Hexagonal AgAl2B6 from first principles

AgAl2B6 was derived from MgAl2B6 (P6/mmm) by replacing Mg by Ag.

How was it computed?
The geometry is from r2SCAN (our DFT code, 500 eV cutoff) under symmetry constraints. Values from PBEsol (our DFT code) follow a separate relaxation.

Computing times, on virtual CPUs of a shared AMD EPYC server
Method | k-points | One run
r2SCAN (our DFT code) | 7×7×10 | 21 s on 1 CPU
PBEsol (our DFT code) | 7×7×10 | 18 s on 1 CPU
rSCAN (VASP) | 7×7×10 | not given
TM (VASP) | 7×7×10 | not given
HSE06 (our DFT code) | 7×7×10 | 34 s on 4 CPUs
HSE12s+SOC (our DFT code) | 7×7×10 | 75 s on 12 CPUs
One run is the wall time to compute the 9-atom cell from scratch, at fixed geometry with those k-points, plus any analysis of its bands, orbitals and charges, which differs between methods.

The resistivity is only the part that phonons cause in a perfect, ordered crystal, by the Boltzmann equation with harmonic phonons and no thermal expansion. In tests, half of 74 compounds measured 1.1 to 2 times r2SCAN's value, or 1.2 to 2.1 times PBEsol's, in part from their defects. A quarter measured more, carbides often several times as much, and a few about a third less than was computed. The mean over directions is the inverse of the mean conductivity, and is near a polycrystal's value.

Where are the atoms?
The crystal is hexagonal (P6/mmm). Its primitive cell in fractional coordinates:
a, b, c = 5.297, 5.297, 3.396 Å; α, β, γ = 90°, 90°, 120°
B 0.3384 0 0.5
B 0.6616 0 0.5
B 0.3384 0.3384 0.5
B 0.6616 0.6616 0.5
B 0 0.3384 0.5
B 0 0.6616 0.5
Ag 0 0 0
Al 0.3333 0.6667 0
Al 0.6667 0.3333 0

What does the calculation predict?
Property | Method and value
Formation energy (eV/atom) | r2SCAN gives 0.222, PBEsol gives 0.180
Volume per atom (Å³) | r2SCAN gives 9.17, PBEsol gives 9.08
Resistivity from phonons at 300 K (mean over directions), in μΩ cm | PBEsol gives 13.33
Bulk modulus (GPa) | PBEsol gives 189

It has no band gap in r2SCAN, and the states at the Fermi level are mainly B p. It has none in HSE06 or HSE12s+SOC either.

What is known of its stability?
At 0 K, r2SCAN finds an imaginary vibration in a supercell of 144 atoms, which may only come from too few k-points, though PBEsol finds no imaginary vibration in a supercell of 144 atoms. In r2SCAN it is unstable against its elements.